Relaxed structures: NiSi2

In NiSi2, one Ni atom in 16 was replaced by Fe or Co. All runs used one cell of 48 atoms, in which the atoms and the lattice relaxed.

Fe substituting for Ni in NiSi2 (Fm-3m), 1 in 16, relaxed in PBEsol:
{"group": "Im-3m", "cell": {"a": 10.755}, "sites": [["Fe", "2a", 0, 0, 0], ["Ni", "6b", 0, 0, 0.5], ["Ni", "24h", 0, 0.2511, 0.2511], ["Si", "16f", 0.1235, 0.1235, 0.1235], ["Si", "48k", 0.1246, 0.1246, 0.374]]}

Co substituting for Ni in NiSi2 (Fm-3m), 1 in 16, relaxed in PBEsol:
{"group": "Im-3m", "cell": {"a": 10.76}, "sites": [["Co", "2a", 0, 0, 0], ["Ni", "6b", 0, 0, 0.5], ["Ni", "24h", 0, 0.2504, 0.2504], ["Si", "16f", 0.1238, 0.1238, 0.1238], ["Si", "48k", 0.1249, 0.1249, 0.3745]]}
